Relaxed structures: NiS2

Sheets with different numbers of (100) layers were taken from layered NiS2, stacked as in the bulk. Each sheet stands free in vacuum, and its atoms and in-plane lattice relaxed.

NiS2 (P21/c), relaxed in r2SCAN+rVV10:
{"group": "P2_1/c", "cell": {"a": 3.915, "b": 5.227, "c": 5.32, "beta": 114.83}, "sites": [["Ni", "2a", 0, 0, 0], ["S", "4e", 0.1592, 0.1171, 0.6713]]}

NiS2 (P21/c), relaxed in rVV10:
{"group": "P2_1/c", "cell": {"a": 4.011, "b": 5.318, "c": 5.413, "beta": 115.77}, "sites": [["Ni", "2a", 0, 0, 0], ["S", "4e", 0.1594, 0.1171, 0.6736]]}

A sheet of NiS2 (P21/c), 1 layer, relaxed in r2SCAN+rVV10:
6
Lattice="5.2836 0 0 0 5.1541 0 0 0 14.1502" pbc="T T F"
S 0.653 3.172 6.491
S 3.295 4.56 6.491
Ni 0 0 7.075
Ni 2.642 2.577 7.075
S 1.989 0.594 7.659
S 4.631 1.983 7.659

A sheet of NiS2 (P21/c), 1 layer, relaxed in rVV10:
6
Lattice="5.3616 0 0 0 5.238 0 0 0 14.1502" pbc="T T F"
S 0.662 3.224 6.478
S 3.343 4.633 6.478
Ni 0 0 7.075
Ni 2.681 2.619 7.075
S 2.019 0.605 7.673
S 4.7 2.014 7.673

A sheet of NiS2 (P21/c), 2 layers, relaxed in r2SCAN+rVV10:
12
Lattice="5.3135 0 0 0 5.2074 0 0 0 17.7526" pbc="T T F"
S 0.623 3.213 6.585
S 3.279 4.598 6.585
Ni 2.61 2.63 7.24
Ni 5.266 5.181 7.24
S 1.977 0.608 7.722
S 4.633 1.996 7.722
S 2.399 3.212 10.03
S 5.056 4.6 10.03
Ni 1.766 0.026 10.513
Ni 4.423 2.578 10.513
S 3.753 0.609 11.168
S 1.096 1.995 11.168

A sheet of NiS2 (P21/c), 2 layers, relaxed in rVV10:
12
Lattice="5.3856 0 0 0 5.2758 0 0 0 17.7526" pbc="T T F"
S 0.64 3.253 6.458
S 3.333 4.66 6.458
Ni 2.659 2.654 7.1
Ni 5.351 5.26 7.1
S 2.01 0.614 7.632
S 4.703 2.024 7.632
S 2.425 3.252 10.121
S 5.118 4.662 10.121
Ni 1.776 0.016 10.653
Ni 4.469 2.622 10.653
S 3.795 0.615 11.294
S 1.102 2.023 11.294

A sheet of NiS2 (P21/c), 4 layers, relaxed in r2SCAN+rVV10:
24
Lattice="5.3149 0 0 0 5.2153 0 0 0 24.9574" pbc="T T F"
S 0.713 3.219 6.608
S 3.37 4.604 6.608
Ni 2.702 2.629 7.245
Ni 0.045 5.194 7.245
S 2.064 0.609 7.739
S 4.722 1.999 7.739
S 2.428 3.217 10.112
S 5.086 4.606 10.112
Ni 1.784 0.006 10.661
Ni 4.441 2.601 10.661
S 3.788 0.609 11.25
S 1.131 1.999 11.25
S 4.026 3.217 13.707
S 1.369 4.606 13.707
Ni 0.716 2.614 14.297
Ni 3.373 5.209 14.297
S 0.072 0.61 14.846
S 2.729 1.998 14.846
S 0.436 3.217 17.219
S 3.093 4.606 17.219
Ni 5.113 0.021 17.712
Ni 2.455 2.587 17.712
S 1.787 0.612 18.35
S 4.445 1.996 18.35

A sheet of NiS2 (P21/c), 4 layers, relaxed in rVV10:
24
Lattice="5.3946 0 0 0 5.2912 0 0 0 24.9574" pbc="T T F"
S 0.659 3.265 6.409
S 3.356 4.672 6.409
Ni 2.681 2.661 7.044
Ni 5.378 5.276 7.044
S 2.029 0.618 7.572
S 4.727 2.028 7.572
S 2.423 3.264 10.065
S 5.121 4.673 10.065
Ni 1.765 0.001 10.649
Ni 4.462 2.645 10.649
S 3.802 0.617 11.236
S 1.105 2.028 11.236
S 4.13 3.263 13.722
S 1.432 4.674 13.722
Ni 0.773 2.646 14.309
Ni 3.47 5.29 14.309
S 0.114 0.618 14.892
S 2.811 2.028 14.892
S 0.508 3.263 17.385
S 3.205 4.674 17.385
Ni 5.251 0.015 17.914
Ni 2.554 2.63 17.914
S 1.878 0.619 18.549
S 4.576 2.026 18.549
